Relaxed structures: KTaO3

One point defect at a time was put into KTaO3: K vacancy; O vacancy; Ta vacancy. The perfect cell has 35 atoms. Its lattice was held, and the atoms relaxed.

A neutral K vacancy in KTaO3 (Pm-3m), 35-atom cell, spin-polarized, relaxed in r2SCAN (VASP):
{"group": "R-3", "cell": {"a": 14.951, "c": 6.921}, "sites": [["K", "18f", 0.0471, 0.8093, 0.6675], ["O", "9e", 0, 0.5, 0], ["O", "18f", 0.0239, 0.4047, 0.333], ["O", "18f", 0.024, 0.904, 0.3366], ["O", "18f", 0.0722, 0.2165, 0.9999], ["Ta", "3b", 0, 0, 0.5], ["Ta", "18f", 0.0469, 0.8111, 0.1664]]}

A neutral K vacancy in KTaO3 (Pm-3m), 35-atom cell, spin-polarized, relaxed in PBE (Quantum ESPRESSO):
{"group": "R-3", "cell": {"a": 15.063, "c": 6.973}, "sites": [["K", "18f", 0.0471, 0.2377, 0.1676], ["O", "9d", 0, 0.5, 0.5], ["O", "18f", 0.0239, 0.6191, 0.8332], ["O", "18f", 0.024, 0.12, 0.8364], ["O", "18f", 0.0721, 0.8559, 0.5], ["Ta", "3a", 0, 0, 0], ["Ta", "18f", 0.0469, 0.2358, 0.6664]]}

A neutral O vacancy in KTaO3 (Pm-3m), 35-atom cell, spin-polarized, relaxed in r2SCAN (VASP):
34
Lattice="0 5.6511 3.9959 -8.4766 2.8255 0 -5.6511 -5.6511 3.9959" pbc="T T T"
O -4.237 1.414 0.016
K -8.482 -0.001 2.003
O -5.664 -0.022 1.975
K -2.829 -0.005 2.001
K -5.647 2.831 1.995
O -2.812 2.847 2.021
Ta -5.651 -0.007 3.916
O -9.876 1.426 3.945
O -7.079 1.428 3.934
O -7.08 4.225 3.938
O -12.728 -1.426 4.047
O -9.885 -1.417 4.006
O -7.064 -1.413 3.996
O -4.243 -1.409 3.986
Ta -11.302 0 3.996
O -4.24 1.412 3.98
Ta -2.834 2.821 4.024
O -9.871 4.221 3.96
O -4.238 4.238 3.996
Ta -5.643 5.656 3.968
O -7.082 7.081 4.032
O -7.048 -4.254 4.058
Ta -8.477 -2.819 4.076
Ta -8.472 2.827 4.123
O -1.396 4.251 4.054
K -14.123 0.001 5.989
O -11.292 0.036 5.987
K -8.486 -0.003 6.002
O -5.669 0.018 5.972
K -11.302 2.826 5.994
O -8.459 2.808 6.016
K -5.642 2.829 5.986
O -11.313 5.615 6.001
Ta -5.655 -0.002 7.865

A neutral O vacancy in KTaO3 (Pm-3m), 35-atom cell, spin-polarized, relaxed in PBE (Quantum ESPRESSO):
34
Lattice="0 5.6934 4.0259 -8.5401 2.8467 0 -5.6934 -5.6934 4.0259" pbc="T T T"
O -4.269 1.424 0.017
K -8.546 0.015 2.02
O -5.709 -0.019 1.987
K -2.837 -0.006 2.016
K -5.703 2.852 2.009
O -2.831 2.866 2.038
K -8.534 5.679 2.006
Ta -5.694 -0.007 3.939
O -9.959 -1.428 4.039
O -7.117 -1.423 4.026
O -4.275 -1.419 4.013
Ta -11.387 0 4.026
O -9.95 1.437 3.981
O -7.133 1.44 3.964
O -4.271 1.423 4.008
O -9.944 4.252 3.996
O -7.135 4.256 3.972
O -4.27 4.27 4.026
Ta -5.684 5.699 3.996
O -7.1 -4.287 4.087
Ta -8.54 -2.84 4.112
O -12.824 -1.437 4.071
Ta -2.856 2.841 4.056
O -1.405 4.284 4.08
O -7.136 7.135 4.056
Ta -8.535 2.85 4.167
O -11.379 0.033 6.032
K -8.552 -0.005 6.048
O -5.713 0.02 6.01
K -11.387 2.847 6.039
K -5.682 2.852 6.03
O -11.394 5.66 6.046
O -8.521 2.827 6.067
Ta -5.698 -0.003 7.91

A neutral Ta vacancy in KTaO3 (Pm-3m), 35-atom cell, spin-polarized, relaxed in r2SCAN (VASP):
{"group": "R-3", "cell": {"a": 14.951, "c": 6.921}, "sites": [["K", "3b", 0, 0, 0.5], ["K", "18f", 0.0464, 0.8186, 0.1568], ["O", "9d", 0, 0.5, 0.5], ["O", "18f", 0.0237, 0.4025, 0.8409], ["O", "18f", 0.0336, 0.9034, 0.8238], ["O", "18f", 0.0735, 0.2153, 0.4888], ["Ta", "18f", 0.0459, 0.8052, 0.658]]}

A neutral Ta vacancy in KTaO3 (Pm-3m), 35-atom cell, spin-polarized, relaxed in PBE (Quantum ESPRESSO):
{"group": "R-3", "cell": {"a": 15.063, "c": 6.973}, "sites": [["K", "3b", 0, 0, 0.5], ["K", "18f", 0.0458, 0.2256, 0.1568], ["O", "9d", 0, 0.5, 0.5], ["O", "18f", 0.0246, 0.6206, 0.8424], ["O", "18f", 0.0305, 0.1286, 0.8185], ["O", "18f", 0.073, 0.8556, 0.4971], ["Ta", "18f", 0.0459, 0.238, 0.6644]]}
